Relaxed structures: BiSb3SeTe5

In BiSb3SeTe5, a fraction x of the Sb atoms was replaced by As. Every composition used one cell of 10 atoms with 3 of these sites, and the atoms and the lattice relaxed.

BiSb3SeTe5 (Cm), relaxed in PBE+D3(BJ) (VASP):
{"group": "Cm", "cell": {"a": 20.042, "b": 4.259, "c": 7.372, "beta": 97.11}, "sites": [["Bi", "2a", 0.404, 0, 0.7992], ["Sb", "2a", 0.0991, 0, 0.7059], ["Sb", "2a", 0.1049, 0.5, 0.1922], ["Sb", "2a", 0.3972, 0.5, 0.3005], ["Se", "2a", 0.1762, 0.5, 0.8914], ["Te", "2a", 0.0033, 0, 0.0086], ["Te", "2a", 0.0044, 0.5, 0.4958], ["Te", "2a", 0.1871, 0, 0.3982], ["Te", "2a", 0.3119, 0, 0.1054], ["Te", "2a", 0.312, 0.5, 0.6027]]}

BiSb3SeTe5 (Cm), relaxed in r2SCAN+D3(BJ) (VASP):
{"group": "Cm", "cell": {"a": 20.79, "b": 4.267, "c": 7.383, "beta": 97.01}, "sites": [["Bi", "2a", 0.4081, 0, 0.7999], ["Sb", "2a", 0.0946, 0, 0.7048], ["Sb", "2a", 0.1039, 0.5, 0.191], ["Sb", "2a", 0.3987, 0.5, 0.302], ["Se", "2a", 0.1687, 0.5, 0.8908], ["Te", "2a", 0.0033, 0, 0.007], ["Te", "2a", 0.0038, 0.5, 0.4973], ["Te", "2a", 0.1812, 0, 0.3961], ["Te", "2a", 0.3187, 0, 0.1081], ["Te", "2a", 0.3191, 0.5, 0.6031]]}

BiSb2AsSeTe5 (Cm), relaxed in r2SCAN+D3(BJ) (VASP):
{"group": "Cm", "cell": {"a": 20.581, "b": 4.21, "c": 7.278, "beta": 96.33}, "sites": [["As", "2a", 0.4041, 0.5, 0.307], ["Bi", "2a", 0.0928, 0.5, 0.1995], ["Sb", "2a", 0.0978, 0, 0.695], ["Sb", "2a", 0.3977, 0, 0.8175], ["Se", "2a", 0.3357, 0, 0.1315], ["Te", "2a", 0.1818, 0.5, 0.8814], ["Te", "2a", 0.1824, 0, 0.3922], ["Te", "2a", 0.322, 0.5, 0.5877], ["Te", "2a", 0.4905, 0, 0.4915], ["Te", "2a", 0.4951, 0.5, 0.9965]]}

BiAs3SeTe5 (Cm), relaxed in PBE+D3(BJ) (VASP):
{"group": "Cm", "cell": {"a": 19.58, "b": 4.089, "c": 7.064, "beta": 97.14}, "sites": [["As", "2a", 0.112, 0, 0.6989], ["As", "2a", 0.3888, 0, 0.8149], ["As", "2a", 0.408, 0.5, 0.2984], ["Bi", "2a", 0.0877, 0.5, 0.1986], ["Se", "2a", 0.328, 0, 0.1115], ["Te", "2a", 0.1884, 0, 0.4015], ["Te", "2a", 0.189, 0.5, 0.8885], ["Te", "2a", 0.318, 0.5, 0.599], ["Te", "2a", 0.4889, 0.5, 0.9775], ["Te", "2a", 0.4912, 0, 0.5112]]}

BiAs3SeTe5 (Cm), relaxed in r2SCAN+D3(BJ) (VASP):
{"group": "Cm", "cell": {"a": 20.55, "b": 4.083, "c": 7.082, "beta": 97.24}, "sites": [["As", "2a", 0.116, 0, 0.6965], ["As", "2a", 0.3867, 0, 0.8168], ["As", "2a", 0.4133, 0.5, 0.2958], ["Bi", "2a", 0.0823, 0.5, 0.1983], ["Se", "2a", 0.3345, 0, 0.1096], ["Te", "2a", 0.1821, 0, 0.3998], ["Te", "2a", 0.1836, 0.5, 0.8904], ["Te", "2a", 0.3223, 0.5, 0.6028], ["Te", "2a", 0.4882, 0.5, 0.984], ["Te", "2a", 0.4909, 0, 0.5058]]}
